Crystal record: Na6CrS4 (P63mc)

Na6CrS4 was built from Na6FeS4 (P63mc) by replacing Fe by Cr.

Method
r2SCAN: meta-GGA DFT (VASP), gave the structure
HSE06: hybrid DFT (VASP), at the r2SCAN geometry
PBEsol: plane-wave DFT (VASP), relaxed for itself

Computing times, on virtual CPUs of a shared Intel Xeon server
Method | k-points | One run
r2SCAN (VASP) | 4×4×5 | not given
r2SCAN (GPAW) | 4×4×5 | 9.2 min on 8 CPUs
PBEsol (VASP) | 4×4×5 | not given
HSE06 (VASP) | 4×4×6 | not given
PBEsol+DMFT (w2dynamics) | 6×4×4 | not given
One run is the wall time to compute the 22-atom cell from scratch, at fixed geometry with those k-points, plus any analysis of its bands, orbitals and charges, which differs between methods. HSE06 (VASP) takes its exact exchange from every second k-point along each axis. DMFT's k-points and times are for primitive cells, which can have fewer atoms, and one run covers its bands and all the iterations of its loop.

The formation energy's elemental references include the S8 molecule. Bulk Na6CrS4 was computed with parallel spins. At its relaxed geometry under PBEsol, one antiparallel start ends about 35 meV per magnetic atom higher, and no other order was tried.

Structure
The crystal is hexagonal (P63mc). Its primitive cell in extended XYZ format, in Å:
22
Lattice="8.9984 0 0 -4.4992 7.7929 0 0 0 6.7983" pbc="T T T"
Na -2.536 6.66 0.018
Na 1.963 1.133 3.418
Na 0 2.266 0.018
Na 7.036 1.133 3.418
Na 2.536 6.66 0.018
Na 4.499 5.526 3.418
Na 1.854 4.125 2.235
Na 6.354 3.668 5.634
Na 0 7.337 2.235
Na 2.645 3.668 5.634
Na -1.854 4.125 2.235
Na 4.499 0.456 5.634
S 0 5.195 0.392
S 4.499 2.598 3.791
S -1.988 6.343 4.098
S 2.511 1.45 0.699
S 0 2.899 4.098
S 6.487 1.45 0.699
S 1.988 6.343 4.098
S 4.499 4.893 0.699
Cr 0 5.195 4.845
Cr 4.499 2.598 1.445

Stability
At 0 K, the machine-learned potential PET-OMat-S finds almost no stiffness against one strain.

Properties
Property | r2SCAN | HSE06 | PBEsol
Band gap (eV) | 0.09 | 1.63 | 0.00
Formation energy (eV/atom) | −1.174 | n/a | −0.913
Spin moment per atom (μB) | 0.36 | 0.36 | 0.36
Volume per atom (Å³) | 21.67 | n/a | 21.41

The r2SCAN gap is so narrow that the bands may be crossed or inverted. Dynamical mean-field theory (PBEsol+DMFT in w2dynamics; U = 4.5 eV and J = 0.7 eV on Cr d; a static U of 3 eV on S p) describes the paramagnet at 600 K. Such results depend on U and J, and some true Mott insulators stay metals. The paramagnet is a bad metal with frozen moments, and no quasiparticles at the Fermi level. It has unscreened d moments of up to 3.9 μB.